Relaxed structures: Ge2As2Te5

In Ge2As2Te5, one Ge atom in 8 was replaced by V or Ir. All runs used one cell of 36 atoms, in which the atoms and the lattice relaxed.

V substituting for Ge in Ge2As2Te5 (P-3m1), 1 in 8, spin-polarized, relaxed in r2SCAN+rVV10:
{"group": "P3m1", "cell": {"a": 8.204, "c": 16.823}, "sites": [["As", "1b", "1/3", "2/3", 0.3219], ["As", "1b", "1/3", "2/3", 0.68], ["As", "3d", 0.3296, 0.1648, 0.3131], ["As", "3d", 0.3337, 0.1668, 0.6852], ["Ge", "1c", "2/3", "1/3", 0.8914], ["Ge", "3d", 0.1663, 0.3327, 0.897], ["Ge", "3d", 0.5008, 0.0016, 0.1048], ["Te", "1a", 0, 0, 0.4062], ["Te", "1a", 0, 0, 0.7952], ["Te", "1b", "1/3", "2/3", 0.0004], ["Te", "1c", "2/3", "1/3", 0.2051], ["Te", "1c", "2/3", "1/3", 0.593], ["Te", "3d", 0.0023, 0.5012, 0.407], ["Te", "3d", 0.161, 0.3221, 0.2016], ["Te", "3d", 0.1661, 0.3321, 0.5926], ["Te", "3d", 0.3235, 0.1618, 0.0041], ["Te", "3d", 0.5003, 0.0006, 0.7958], ["V", "1a", 0, 0, 0.1033]]}

V substituting for Ge in Ge2As2Te5 (P-3m1), 1 in 8, spin-polarized, relaxed in rVV10:
{"group": "P3m1", "cell": {"a": 8.423, "c": 16.894}, "sites": [["As", "1b", "1/3", "2/3", 0.3289], ["As", "1b", "1/3", "2/3", 0.6719], ["As", "3d", 0.3286, 0.1643, 0.3191], ["As", "3d", 0.3333, 0.1666, 0.6785], ["Ge", "1c", "2/3", "1/3", 0.888], ["Ge", "3d", 0.1666, 0.3332, 0.8953], ["Ge", "3d", 0.5016, 0.0032, 0.1065], ["Te", "1a", 0, 0, 0.4136], ["Te", "1a", 0, 0, 0.7903], ["Te", "1b", "1/3", "2/3", 0.0002], ["Te", "1c", "2/3", "1/3", 0.2102], ["Te", "1c", "2/3", "1/3", 0.5855], ["Te", "3d", 0.0032, 0.5016, 0.4138], ["Te", "3d", 0.1581, 0.3162, 0.205], ["Te", "3d", 0.1661, 0.3322, 0.585], ["Te", "3d", 0.3188, 0.1594, 0.0068], ["Te", "3d", 0.5009, 0.0018, 0.7919], ["V", "1a", 0, 0, 0.1057]]}

Ir substituting for Ge in Ge2As2Te5 (P-3m1), 1 in 8, spin-polarized, relaxed in r2SCAN+rVV10:
{"group": "P3m1", "cell": {"a": 8.193, "c": 16.715}, "sites": [["As", "1b", "1/3", "2/3", 0.3287], ["As", "1b", "1/3", "2/3", 0.6734], ["As", "3d", 0.3288, 0.1644, 0.3124], ["As", "3d", 0.3325, 0.1663, 0.6839], ["Ge", "1c", "2/3", "1/3", 0.885], ["Ge", "3d", 0.1658, 0.3316, 0.8973], ["Ge", "3d", 0.5011, 0.0023, 0.1048], ["Ir", "1a", 0, 0, 0.1055], ["Te", "1a", 0, 0, 0.4071], ["Te", "1a", 0, 0, 0.7956], ["Te", "1b", "1/3", "2/3", 0.0011], ["Te", "1c", "2/3", "1/3", 0.2056], ["Te", "1c", "2/3", "1/3", 0.5923], ["Te", "3d", 0.0013, 0.5006, 0.4092], ["Te", "3d", 0.1549, 0.3097, 0.1984], ["Te", "3d", 0.1664, 0.3328, 0.5888], ["Te", "3d", 0.3092, 0.1546, 0.0108], ["Te", "3d", 0.5009, 0.0019, 0.7964]]}

Ir substituting for Ge in Ge2As2Te5 (P-3m1), 1 in 8, spin-polarized, relaxed in rVV10:
{"group": "P3m1", "cell": {"a": 8.44, "c": 16.739}, "sites": [["As", "1b", "1/3", "2/3", 0.3358], ["As", "1b", "1/3", "2/3", 0.668], ["As", "3d", 0.3276, 0.1638, 0.3183], ["As", "3d", 0.332, 0.166, 0.6753], ["Ge", "1c", "2/3", "1/3", 0.8841], ["Ge", "3d", 0.1664, 0.3328, 0.8934], ["Ge", "3d", 0.5018, 0.0035, 0.1053], ["Ir", "1a", 0, 0, 0.1088], ["Te", "1a", 0, 0, 0.4153], ["Te", "1a", 0, 0, 0.7911], ["Te", "1b", "1/3", "2/3", 0.0021], ["Te", "1c", "2/3", "1/3", 0.2121], ["Te", "1c", "2/3", "1/3", 0.5838], ["Te", "3d", 0.0018, 0.5009, 0.4162], ["Te", "3d", 0.1526, 0.3052, 0.2037], ["Te", "3d", 0.1668, 0.3335, 0.5815], ["Te", "3d", 0.308, 0.154, 0.0128], ["Te", "3d", 0.5018, 0.0036, 0.7931]]}
